Relaxed structures: ZrMoZn4

One point defect at a time was put into ZrMoZn4: Zn vacancy; Zr-on-Zn antisite; Zn-on-Zr antisite. The perfect cell has 24 atoms. Its lattice was held, and the atoms relaxed.

ZrMoZn4 (F-43m), relaxed in BEEF-vdW (VASP):
{"group": "F-43m", "cell": {"a": 7.198}, "sites": [["Mo", "4d", 0.25, 0.25, 0.75], ["Zn", "16e", 0.1243, 0.1243, 0.3757], ["Zr", "4a", 0, 0, 0]]}

ZrMoZn4 (F-43m), relaxed in r2SCAN+SOC (our DFT code):
{"group": "F-43m", "cell": {"a": 7.103}, "sites": [["Mo", "4d", 0.25, 0.25, 0.75], ["Zn", "16e", 0.1242, 0.1242, 0.3758], ["Zr", "4a", 0, 0, 0]]}

A neutral Zn vacancy in ZrMoZn4 (F-43m), 24-atom cell, relaxed in r2SCAN (our DFT code):
{"group": "R3m", "cell": {"a": 10.046, "c": 12.303}, "sites": [["Mo", "3a", 0, 0, 0.2521], ["Mo", "9b", 0.1704, 0.3408, 0.5828], ["Zn", "9b", 0.0004, 0.5002, 0.6242], ["Zn", "9b", 0.0827, 0.1655, 0.7832], ["Zn", "9b", 0.1626, 0.0813, 0.4683], ["Zn", "18c", 0.0831, 0.4156, 0.7918], ["Zr", "3a", 0, 0, 0.9963], ["Zr", "9b", 0.005, 0.5025, 0.0006]]}

A neutral Zn vacancy in ZrMoZn4 (F-43m), 24-atom cell, relaxed in PBEsol (our DFT code):
{"group": "R3m", "cell": {"a": 9.979, "c": 12.222}, "sites": [["Mo", "3a", 0, 0, 0.2522], ["Mo", "9b", 0.1707, 0.3414, 0.5828], ["Zn", "9b", 0.0005, 0.5002, 0.6242], ["Zn", "9b", 0.0828, 0.1655, 0.7815], ["Zn", "9b", 0.1627, 0.0813, 0.4698], ["Zn", "18c", 0.0831, 0.4157, 0.7918], ["Zr", "3a", 0, 0, 0.9956], ["Zr", "9b", 0.0056, 0.5028, 0.0008]]}

A neutral Zn vacancy in ZrMoZn4 (F-43m), 24-atom cell, relaxed in BEEF-vdW (VASP):
{"group": "R3m", "cell": {"a": 10.18, "c": 12.468}, "sites": [["Mo", "3a", 0, 0, 0.2525], ["Mo", "9b", 0.1709, 0.3419, 0.5826], ["Zn", "9b", 0.0017, 0.5009, 0.6239], ["Zn", "9b", 0.0826, 0.1653, 0.7785], ["Zn", "9b", 0.1627, 0.0813, 0.4724], ["Zn", "18c", 0.0832, 0.4158, 0.792], ["Zr", "3a", 0, 0, 0.9946], ["Zr", "9b", 0.0083, 0.5042, 0.0015]]}

A neutral Zn vacancy in ZrMoZn4 (F-43m), 24-atom cell, relaxed in r2SCAN+SOC (our DFT code):
{"group": "R3m", "cell": {"a": 10.045, "c": 12.303}, "sites": [["Mo", "3a", 0, 0, 0.252], ["Mo", "9b", 0.1703, 0.3406, 0.5829], ["Zn", "9b", 0.0004, 0.5002, 0.6242], ["Zn", "9b", 0.0827, 0.1654, 0.7833], ["Zn", "9b", 0.1626, 0.0813, 0.4682], ["Zn", "18c", 0.0831, 0.4155, 0.7917], ["Zr", "3a", 0, 0, 0.9964], ["Zr", "9b", 0.005, 0.5025, 0.0005]]}

A neutral Zr-on-Zn antisite in ZrMoZn4 (F-43m), 24-atom cell, relaxed in r2SCAN (our DFT code):
{"group": "R3m", "cell": {"a": 10.046, "c": 12.303}, "sites": [["Mo", "3a", 0, 0, 0.2476], ["Mo", "9b", 0.0024, 0.5012, 0.2519], ["Zn", "9b", 0.0007, 0.5003, 0.6242], ["Zn", "9b", 0.0853, 0.1705, 0.8], ["Zn", "9b", 0.1688, 0.0844, 0.4487], ["Zn", "18c", 0.0842, 0.4164, 0.7919], ["Zr", "3a", 0, 0, 0.0038], ["Zr", "3a", 0, 0, 0.6236], ["Zr", "9b", 0.0042, 0.5021, 0.9997]]}

A neutral Zr-on-Zn antisite in ZrMoZn4 (F-43m), 24-atom cell, relaxed in PBEsol (our DFT code):
{"group": "R3m", "cell": {"a": 9.979, "c": 12.222}, "sites": [["Mo", "3a", 0, 0, 0.2474], ["Mo", "9b", 0.0031, 0.5015, 0.2522], ["Zn", "9b", 0.0005, 0.5003, 0.6242], ["Zn", "9b", 0.085, 0.17, 0.8001], ["Zn", "9b", 0.1684, 0.0842, 0.4485], ["Zn", "18c", 0.084, 0.4163, 0.7919], ["Zr", "3a", 0, 0, 0.0039], ["Zr", "3a", 0, 0, 0.6236], ["Zr", "9b", 0.0035, 0.5017, 0.9995]]}

A neutral Zr-on-Zn antisite in ZrMoZn4 (F-43m), 24-atom cell, relaxed in BEEF-vdW (VASP):
{"group": "R3m", "cell": {"a": 10.18, "c": 12.468}, "sites": [["Mo", "3a", 0, 0, 0.2473], ["Mo", "9b", 0.0039, 0.5019, 0.2523], ["Zn", "9b", 0.0012, 0.5006, 0.6242], ["Zn", "9b", 0.0847, 0.1695, 0.7994], ["Zn", "9b", 0.1686, 0.0843, 0.4489], ["Zn", "18c", 0.084, 0.4161, 0.792], ["Zr", "3a", 0, 0, 0.0042], ["Zr", "3a", 0, 0, 0.6231], ["Zr", "9b", 0.004, 0.502, 0.9996]]}

A neutral Zr-on-Zn antisite in ZrMoZn4 (F-43m), 24-atom cell, relaxed in r2SCAN+SOC (our DFT code):
{"group": "R3m", "cell": {"a": 10.045, "c": 12.303}, "sites": [["Mo", "3a", 0, 0, 0.2477], ["Mo", "9b", 0.0022, 0.5011, 0.2519], ["Zn", "9b", 0.0006, 0.5003, 0.6242], ["Zn", "9b", 0.0853, 0.1706, 0.8], ["Zn", "9b", 0.1688, 0.0844, 0.4487], ["Zn", "18c", 0.0842, 0.4164, 0.7919], ["Zr", "3a", 0, 0, 0.0038], ["Zr", "3a", 0, 0, 0.6236], ["Zr", "9b", 0.0042, 0.5021, 0.9997]]}

A neutral Zn-on-Zr antisite in ZrMoZn4 (F-43m), 24-atom cell, relaxed in r2SCAN (our DFT code):
{"group": "P-43m", "cell": {"a": 7.103}, "sites": [["Mo", "4e", 0.2478, 0.2478, 0.7522], ["Zn", "1a", 0, 0, 0], ["Zn", "4e", 0.3757, 0.3757, 0.3757], ["Zn", "12i", 0.1234, 0.1234, 0.3747], ["Zr", "3c", 0, 0.5, 0.5]]}

A neutral Zn-on-Zr antisite in ZrMoZn4 (F-43m), 24-atom cell, relaxed in PBEsol (our DFT code):
{"group": "P-43m", "cell": {"a": 7.056}, "sites": [["Mo", "4e", 0.2487, 0.2487, 0.7513], ["Zn", "1a", 0, 0, 0], ["Zn", "4e", 0.3756, 0.3756, 0.3756], ["Zn", "12i", 0.1235, 0.1235, 0.3746], ["Zr", "3c", 0, 0.5, 0.5]]}

A neutral Zn-on-Zr antisite in ZrMoZn4 (F-43m), 24-atom cell, relaxed in BEEF-vdW (VASP):
{"group": "P-43m", "cell": {"a": 7.198}, "sites": [["Mo", "4e", 0.2496, 0.2496, 0.7504], ["Zn", "1a", 0, 0, 0], ["Zn", "4e", 0.3758, 0.3758, 0.3758], ["Zn", "12i", 0.1238, 0.1238, 0.3752], ["Zr", "3c", 0, 0.5, 0.5]]}

A neutral Zn-on-Zr antisite in ZrMoZn4 (F-43m), 24-atom cell, relaxed in r2SCAN+SOC (our DFT code):
{"group": "P-43m", "cell": {"a": 7.103}, "sites": [["Mo", "4e", 0.2478, 0.2478, 0.7522], ["Zn", "1a", 0, 0, 0], ["Zn", "4e", 0.3757, 0.3757, 0.3757], ["Zn", "12i", 0.1234, 0.1234, 0.3747], ["Zr", "3c", 0, 0.5, 0.5]]}
